TaIr (P4/mmm)

This crystal was modelled from WAg (Cmmm; itself made from W by substitution) by replacing W by Ta, then replacing Ag by Ir.

How was it computed?
The geometry is from PBE (VASP, 500 eV cutoff) under symmetry constraints. Values from the machine-learned potential PET-OMat-S follow a separate relaxation.

Computing times, on virtual CPUs of a shared server
Method | k-points | Work | Runs | Total CPU time
r2SCAN (VASP) | 15×15×8 | 2 cells of 2 atoms, relaxed, with phonons | 12 | 2 h
PET-OMat-S | n/a | 4 cells of 2 atoms, relaxed, some with phonons and elastic constants | 46 | under 20 s
This crystal was computed as one of a series. A total includes any relaxation, mostly from another method's geometry, and further runs for band edges, spin states, other properties or references, whose cells and meshes can differ.

The cell's proportions changed by 64% as it relaxed. The Fermi velocity is from interpolated bands, which at times puts it 10 to 20% too low. The density of states is a broadened average over interpolated bands, and can be 20% or more from the value at the Fermi level itself.

Where are the atoms?
The crystal is tetragonal (P4/mmm). Its primitive cell in POSCAR format:
TaIr
1.0
2.0414 -2.0414 0
2.0414 2.0414 0
0 0 3.8697
Ir Ta
1 1
Direct
0 0 0
0.5 0.5 0.5

What is known of its stability?
At 0 K, PBE finds no imaginary vibration at the zone centre.

What does the calculation predict?
Property | PBE | PET-OMat-S
Formation energy (eV/atom) | −0.594 | −0.594
Volume per atom (Å³) | 16.13 | 16.13
Bulk modulus (GPa) | n/a | 261
Density of states at E_F (states/eV per atom) | 0.74 | n/a
Highest phonon at Γ (cm⁻¹) | 171 | 166
Mean Fermi velocity (10⁵ m/s) | 6.3 | n/a

It has no band gap in PBE, and the states at the Fermi level are mainly Ta d and Ir d.